Na2KVF6 (Fm-3m)

Na2KVF6 was derived from Rb2KScF6 (Fm-3m) by replacing Sc by V, then replacing Rb by Na.

Method
Structure relaxed by PBEsol in the program GPAW. Relaxed separately: the machine-learned potential SevenNet-0.

Computing times, on virtual CPUs of a shared server
Method | k-points | One run
PBEsol (GPAW) | 6×6×6 | 2.3 min on 2 CPUs
r2SCAN (GPAW) | 6×6×6 | 4.1 min on 6 CPUs
SevenNet-0 | n/a | under 1 s on 1 CPU
One run is the wall time to compute the 10-atom cell from scratch, at fixed geometry with those k-points, plus any analysis of its bands, orbitals and charges, which differs between methods.

A machine-learned potential finds that this structure, once disturbed, distorts and gains at least 169 meV per atom. The density of states is a broadened average over interpolated bands, and can be 20% or more from the value at the Fermi level itself. PBEsol often misses the gap of magnetic compounds like this one. The spins were started parallel, and another order may lie lower. The k-mesh alone can make changes of about 3% in the density of states, so its trend here is hardly resolved.

Properties
Formation energy (eV/atom): PBEsol gives −2.642
Spin moment per atom (μB): PBEsol gives 0.20
Volume per atom (Å³): PBEsol gives 16.40, SevenNet-0 gives 17.25
Density of states at E_F (states/eV per atom): PBEsol gives 0.75

It has no band gap in PBEsol, and the states at the Fermi level are mainly V d.

Stability
At 0 K, SevenNet-0 finds it unstable, with imaginary vibration at the zone centre (down to 137i cm⁻¹).

Structure
The crystal is cubic (Fm-3m). Its primitive cell in fractional coordinates:
a, b, c = 6.144, 6.144, 6.144 Å; α, β, γ = 60°, 60°, 60°
F 0.778 0.222 0.222
F 0.222 0.222 0.778
F 0.222 0.778 0.778
F 0.222 0.778 0.222
F 0.778 0.222 0.778
F 0.778 0.778 0.222
K 0.5 0.5 0.5
V 0 0 0
Na 0.75 0.75 0.75
Na 0.25 0.25 0.25